MnCoAs3 (Cmmm)

MnCoAs3 was modelled from MnRhBi3 (Cmmm) by replacing Rh by Co, then replacing Bi by As.

We optimised the atoms and lattice with plane-wave rev-vdW-DF2 in VASP, keeping the symmetry.

Computing times, on virtual CPUs of a shared Intel Xeon server
Method | k-points | One run
rev-vdW-DF2 (VASP) | 4×4×8 | not given
PBEsol+DMFT (w2dynamics) | 10×6×6 | 9.6 min on 16 CPUs
One run is the wall time to compute the 10-atom cell from scratch, at fixed geometry with those k-points, plus any analysis of its bands, orbitals and charges, which differs between methods. DMFT's k-points and times are for primitive cells, which can have fewer atoms, and one run covers its bands and all the iterations of its loop.

The formation energy's elemental references include antiferromagnetic fcc Mn. The density of states is a broadened average over interpolated bands, and can be 20% or more from the value at the Fermi level itself. The spins were started parallel, and another order may lie lower.

Property | rev-vdW-DF2
Formation energy (eV/atom) | −0.074
Spin moment per atom (μB) | 0.58
Volume per atom (Å³) | 16.65
Density of states at E_F (states/eV per atom) | 0.55

It has no band gap in rev-vdW-DF2, and the states at the Fermi level are mainly Co d and Mn d. Dynamical mean-field theory (PBEsol+DMFT in w2dynamics; U = 7.3 eV and J = 0.88 eV on Co d; U = 6 eV and J = 0.76 eV on Mn d; a static U of 2 eV on As p) describes the paramagnet at 600 K. Such results depend on U and J, and some true Mott insulators stay metals. The paramagnet is a bad metal, in which d electrons of Mn scatter too strongly to form quasiparticles, so it has no mass enhancement. It has unscreened d moments of up to 3.3 μB.

The crystal is orthorhombic (Cmmm). Its primitive cell in fractional coordinates:
a, b, c = 6.969, 6.969, 3.536 Å; α, β, γ = 90°, 90°, 104.17°
Mn 0 0 0
Mn 0.5 0.5 0.5
Co 0.2936 0.2936 0
Co 0.7064 0.7064 0
As 0.6536 0.3464 0
As 0.3464 0.6536 0
As 0.061 0.305 0.5
As 0.939 0.695 0.5
As 0.305 0.061 0.5
As 0.695 0.939 0.5